Relaxed structures: CoPtSe4

One point defect at a time was put into a sheet of CoPtSe4: Co vacancy; Se-on-Co antisite. The perfect cell has 36 atoms. Its lattice was held, and the atoms relaxed.

A sheet of CoPtSe4, relaxed in N12 (VASP):
36
Lattice="6.0527 -10.4509 0 6.0527 10.4509 0 0 0 15.6013" pbc="T T F"
Se 7.945 -6.967 6.449
Se 7.945 -3.484 6.449
Se 1.892 0 6.449
Se 7.945 0 6.449
Se 7.945 3.484 6.449
Se 7.945 6.967 6.449
Se 5.153 -8.709 6.498
Se 5.153 -5.225 6.498
Se 5.153 -1.742 6.498
Se 5.153 1.742 6.498
Se 5.153 5.225 6.498
Se 5.153 8.709 6.498
Co 6.053 -6.967 7.801
Pt 3.026 -5.225 7.801
Co 6.053 -3.484 7.801
Pt 3.026 -1.742 7.801
Pt 9.079 -1.742 7.801
Co 0 0 7.801
Co 6.053 0 7.801
Pt 3.026 1.742 7.801
Pt 9.079 1.742 7.801
Co 6.053 3.484 7.801
Pt 3.026 5.225 7.801
Co 6.053 6.967 7.801
Se 6.952 -8.709 9.104
Se 6.952 -5.225 9.104
Se 6.952 -1.742 9.104
Se 6.952 1.742 9.104
Se 6.952 5.225 9.104
Se 6.952 8.709 9.104
Se 4.161 -6.967 9.153
Se 4.161 -3.484 9.153
Se 4.161 0 9.153
Se 10.213 0 9.153
Se 4.161 3.484 9.153
Se 4.161 6.967 9.153

A sheet of CoPtSe4, relaxed in r2SCAN+rVV10 (our DFT code):
36
Lattice="6.0693 -10.4664 0 6.0693 10.4664 0 0 0 15.6013" pbc="T T F"
Se 7.986 -6.978 6.419
Se 7.986 -3.489 6.419
Se 1.917 0 6.419
Se 7.986 0 6.419
Se 7.986 3.489 6.419
Se 7.986 6.978 6.419
Se 5.145 -8.722 6.458
Se 5.145 -5.233 6.458
Se 5.145 -1.744 6.458
Se 5.145 1.744 6.458
Se 5.145 5.233 6.458
Se 5.145 8.722 6.458
Co 6.069 -6.978 7.801
Pt 3.035 -5.233 7.801
Co 6.069 -3.489 7.801
Pt 3.035 -1.744 7.801
Pt 9.104 -1.744 7.801
Co 0 0 7.801
Co 6.069 0 7.801
Pt 3.035 1.744 7.801
Pt 9.104 1.744 7.801
Co 6.069 3.489 7.801
Pt 3.035 5.233 7.801
Co 6.069 6.978 7.801
Se 6.993 -8.722 9.144
Se 6.993 -5.233 9.144
Se 6.993 -1.744 9.144
Se 6.993 1.744 9.144
Se 6.993 5.233 9.144
Se 6.993 8.722 9.144
Se 4.152 -6.978 9.182
Se 4.152 -3.489 9.182
Se 4.152 0 9.182
Se 10.222 0 9.182
Se 4.152 3.489 9.182
Se 4.152 6.978 9.182

A neutral Co vacancy in a sheet of CoPtSe4, 36-atom cell, relaxed in r2SCAN (our DFT code):
35
Lattice="6.0993 -10.5304 0 6.0993 10.5304 0 0 0 15.6013" pbc="T T F"
Se 0.581 0 6.134
Se 5.17 -8.63 6.25
Se 5.17 8.63 6.25
Se 8.001 0 6.347
Se 8.057 -7.11 6.488
Se 5.201 -5.285 6.492
Se 8.039 -3.457 6.521
Se 5.031 -1.703 6.548
Se 5.031 1.703 6.548
Se 8.039 3.457 6.521
Se 5.201 5.285 6.492
Se 8.057 7.11 6.488
Pt 9.238 -1.64 7.712
Pt 9.238 1.64 7.712
Co 6.099 -7.054 7.801
Pt 3.05 -5.265 7.801
Co 6.099 -3.491 7.801
Co 6.099 0 7.801
Co 6.099 3.491 7.801
Pt 3.05 5.265 7.801
Co 6.099 7.054 7.801
Pt 2.96 -1.64 7.89
Pt 2.96 1.64 7.89
Se 4.142 -7.11 9.113
Se 6.997 -5.285 9.109
Se 4.16 -3.457 9.081
Se 7.168 -1.703 9.054
Se 7.168 1.703 9.054
Se 4.16 3.457 9.081
Se 6.997 5.285 9.109
Se 4.142 7.11 9.113
Se 4.197 0 9.254
Se 7.029 -8.63 9.351
Se 7.029 8.63 9.351
Se 11.618 0 9.468

A neutral Co vacancy in a sheet of CoPtSe4, 36-atom cell, relaxed in PBEsol (our DFT code):
35
Lattice="6.1147 -10.432 0 6.1147 10.432 0 0 0 15.6013" pbc="T T F"
Se 1.107 0 6.323
Se 5.295 -8.598 6.36
Se 7.995 0 6.396
Se 5.295 8.598 6.36
Se 8.046 -7.024 6.501
Se 5.226 -5.18 6.547
Se 5.031 -1.648 6.536
Se 5.031 1.648 6.536
Se 5.226 5.18 6.547
Se 8.046 7.024 6.501
Se 8.101 -3.32 6.596
Se 8.101 3.32 6.596
Co 6.115 -7.002 7.801
Pt 3.057 -5.216 7.801
Co 6.115 -3.356 7.801
Pt 2.851 -1.506 7.794
Pt 9.378 -1.506 7.807
Co 6.115 0 7.801
Pt 2.851 1.506 7.794
Pt 9.378 1.506 7.807
Co 6.115 3.356 7.801
Pt 3.057 5.216 7.801
Co 6.115 7.002 7.801
Se 4.128 -3.32 9.005
Se 4.128 3.32 9.005
Se 4.183 -7.024 9.1
Se 7.003 -5.18 9.055
Se 7.199 -1.648 9.065
Se 7.199 1.648 9.065
Se 7.003 5.18 9.055
Se 4.183 7.024 9.1
Se 6.934 -8.598 9.241
Se 4.234 0 9.205
Se 6.934 8.598 9.241
Se 11.123 0 9.278

A neutral Co vacancy in a sheet of CoPtSe4, 36-atom cell, relaxed in N12 (VASP):
35
Lattice="6.0527 -10.4509 0 6.0527 10.4509 0 0 0 15.6013" pbc="T T F"
Se 0.737 0 6.208
Se 5.197 -8.597 6.288
Se 5.197 8.597 6.288
Se 7.916 0 6.361
Se 7.98 -7.066 6.517
Se 5.187 -5.235 6.543
Se 5.187 5.235 6.543
Se 7.98 7.066 6.517
Se 7.987 -3.385 6.574
Se 4.983 -1.672 6.581
Se 4.983 1.672 6.581
Se 7.987 3.385 6.574
Pt 9.224 -1.569 7.731
Pt 9.224 1.569 7.731
Co 6.053 -7.016 7.801
Pt 3.026 -5.225 7.801
Co 6.053 -3.422 7.801
Co 6.053 0 7.801
Co 6.053 3.422 7.801
Pt 3.026 5.225 7.801
Co 6.053 7.016 7.801
Pt 2.882 -1.569 7.87
Pt 2.882 1.569 7.87
Se 4.118 -3.385 9.028
Se 7.123 -1.672 9.02
Se 7.123 1.672 9.02
Se 4.118 3.385 9.028
Se 4.125 -7.066 9.084
Se 6.919 -5.235 9.059
Se 6.919 5.235 9.059
Se 4.125 7.066 9.084
Se 4.19 0 9.24
Se 6.909 -8.597 9.313
Se 6.909 8.597 9.313
Se 11.368 0 9.393

A neutral Co vacancy in a sheet of CoPtSe4, 36-atom cell, relaxed in r2SCAN+rVV10 (our DFT code):
35
Lattice="6.0693 -10.4664 0 6.0693 10.4664 0 0 0 15.6013" pbc="T T F"
Se 0.801 0 6.205
Se 5.204 -8.613 6.282
Se 5.204 8.613 6.282
Se 7.971 0 6.358
Se 8.01 -7.053 6.469
Se 5.18 -5.234 6.494
Se 8.03 -3.387 6.542
Se 4.993 -1.679 6.529
Se 4.993 1.679 6.529
Se 8.03 3.387 6.542
Se 5.18 5.234 6.494
Se 8.01 7.053 6.469
Co 6.069 -7.013 7.801
Pt 3.035 -5.233 7.801
Co 6.069 -3.432 7.801
Pt 2.889 -1.584 7.845
Pt 9.25 -1.584 7.757
Co 6.069 0 7.801
Pt 2.889 1.584 7.845
Pt 9.25 1.584 7.757
Co 6.069 3.432 7.801
Pt 3.035 5.233 7.801
Co 6.069 7.013 7.801
Se 4.129 -7.053 9.132
Se 6.959 -5.234 9.107
Se 4.108 -3.387 9.059
Se 7.145 -1.679 9.072
Se 7.145 1.679 9.072
Se 4.108 3.387 9.059
Se 6.959 5.234 9.107
Se 4.129 7.053 9.132
Se 4.167 0 9.244
Se 6.935 -8.613 9.319
Se 6.935 8.613 9.319
Se 11.337 0 9.397

A neutral Se-on-Co antisite in a sheet of CoPtSe4, 36-atom cell, relaxed in r2SCAN (our DFT code):
36
Lattice="6.0993 -10.5304 0 6.0993 10.5304 0 0 0 15.6013" pbc="T T F"
Se 2.088 0 6.333
Se 5.1 -8.621 6.437
Se 8.048 -6.988 6.405
Se 8.034 -3.491 6.438
Se 8.017 0 6.443
Se 8.034 3.491 6.438
Se 8.048 6.988 6.405
Se 5.1 8.621 6.437
Se 5.181 -5.255 6.474
Se 5.162 -1.76 6.454
Se 5.162 1.76 6.454
Se 5.181 5.255 6.474
Co 6.099 -7.019 7.801
Pt 3.05 -5.265 7.801
Co 6.099 -3.5 7.801
Pt 3.065 -1.765 7.779
Pt 9.134 -1.765 7.822
Se 0 0 7.801
Co 6.099 0 7.801
Pt 3.065 1.765 7.779
Pt 9.134 1.765 7.822
Co 6.099 3.5 7.801
Pt 3.05 5.265 7.801
Co 6.099 7.019 7.801
Se 7.018 -5.255 9.127
Se 7.037 -1.76 9.147
Se 7.037 1.76 9.147
Se 7.018 5.255 9.127
Se 7.098 -8.621 9.164
Se 4.151 -6.988 9.196
Se 4.165 -3.491 9.163
Se 4.182 0 9.159
Se 4.165 3.491 9.163
Se 4.151 6.988 9.196
Se 7.098 8.621 9.164
Se 10.111 0 9.269

A neutral Se-on-Co antisite in a sheet of CoPtSe4, 36-atom cell, relaxed in PBEsol (our DFT code):
36
Lattice="6.1147 -10.432 0 6.1147 10.432 0 0 0 15.6013" pbc="T T F"
Se 2.05 0 6.285
Se 8.023 -6.906 6.413
Se 5.166 -1.708 6.449
Se 5.166 1.708 6.449
Se 8.023 6.906 6.413
Se 5.102 -8.508 6.461
Se 5.206 -5.15 6.521
Se 8.043 -3.428 6.478
Se 8.033 0 6.496
Se 8.043 3.428 6.478
Se 5.206 5.15 6.521
Se 5.102 8.508 6.461
Pt 3.05 -1.742 7.726
Pt 3.05 1.742 7.726
Co 6.115 -6.91 7.801
Pt 3.057 -5.216 7.801
Co 6.115 -3.372 7.801
Se 0 0 7.801
Co 6.115 0 7.801
Co 6.115 3.372 7.801
Pt 3.057 5.216 7.801
Co 6.115 6.91 7.801
Pt 9.179 -1.742 7.876
Pt 9.179 1.742 7.876
Se 7.127 -8.508 9.14
Se 7.023 -5.15 9.08
Se 4.187 -3.428 9.124
Se 4.196 0 9.105
Se 4.187 3.428 9.124
Se 7.023 5.15 9.08
Se 7.127 8.508 9.14
Se 4.206 -6.906 9.189
Se 7.064 -1.708 9.153
Se 7.064 1.708 9.153
Se 4.206 6.906 9.189
Se 10.18 0 9.316

A neutral Se-on-Co antisite in a sheet of CoPtSe4, 36-atom cell, relaxed in N12 (VASP):
36
Lattice="6.0527 -10.4509 0 6.0527 10.4509 0 0 0 15.6013" pbc="T T F"
Se 5.067 -8.546 6.444
Se 7.967 -6.942 6.436
Se 7.942 -3.482 6.446
Se 2.089 0 6.361
Se 7.928 0 6.447
Se 7.942 3.482 6.446
Se 7.967 6.942 6.436
Se 5.067 8.546 6.444
Se 5.154 -5.237 6.492
Se 5.159 -1.758 6.503
Se 5.159 1.758 6.503
Se 5.154 5.237 6.492
Co 6.053 -6.974 7.801
Pt 3.026 -5.225 7.801
Co 6.053 -3.522 7.801
Pt 3.057 -1.758 7.804
Pt 9.049 -1.758 7.797
Se 0 0 7.801
Co 6.053 0 7.801
Pt 3.057 1.758 7.804
Pt 9.049 1.758 7.797
Co 6.053 3.522 7.801
Pt 3.026 5.225 7.801
Co 6.053 6.974 7.801
Se 6.952 -5.237 9.109
Se 6.946 -1.758 9.099
Se 6.946 1.758 9.099
Se 6.952 5.237 9.109
Se 7.038 -8.546 9.157
Se 4.139 -6.942 9.166
Se 4.163 -3.482 9.156
Se 4.177 0 9.154
Se 10.016 0 9.24
Se 4.163 3.482 9.156
Se 4.139 6.942 9.166
Se 7.038 8.546 9.157

A neutral Se-on-Co antisite in a sheet of CoPtSe4, 36-atom cell, relaxed in r2SCAN+rVV10 (our DFT code):
36
Lattice="6.0693 -10.4664 0 6.0693 10.4664 0 0 0 15.6013" pbc="T T F"
Se 2.074 0 6.318
Se 5.073 -8.563 6.432
Se 8.004 -6.944 6.395
Se 7.994 -3.469 6.431
Se 5.138 -1.743 6.442
Se 7.981 0 6.439
Se 5.138 1.743 6.442
Se 7.994 3.469 6.431
Se 8.004 6.944 6.395
Se 5.073 8.563 6.432
Se 5.154 -5.213 6.467
Se 5.154 5.213 6.467
Co 6.069 -6.965 7.801
Pt 3.035 -5.233 7.801
Co 6.069 -3.466 7.801
Pt 3.049 -1.755 7.772
Pt 9.089 -1.755 7.829
Se 0 0 7.801
Co 6.069 0 7.801
Pt 3.049 1.755 7.772
Pt 9.089 1.755 7.829
Co 6.069 3.466 7.801
Pt 3.035 5.233 7.801
Co 6.069 6.965 7.801
Se 6.985 -5.213 9.134
Se 6.985 5.213 9.134
Se 7.066 -8.563 9.17
Se 4.135 -6.944 9.206
Se 4.144 -3.469 9.17
Se 7 -1.743 9.159
Se 4.158 0 9.163
Se 7 1.743 9.159
Se 4.144 3.469 9.17
Se 4.135 6.944 9.206
Se 7.066 8.563 9.17
Se 10.065 0 9.284
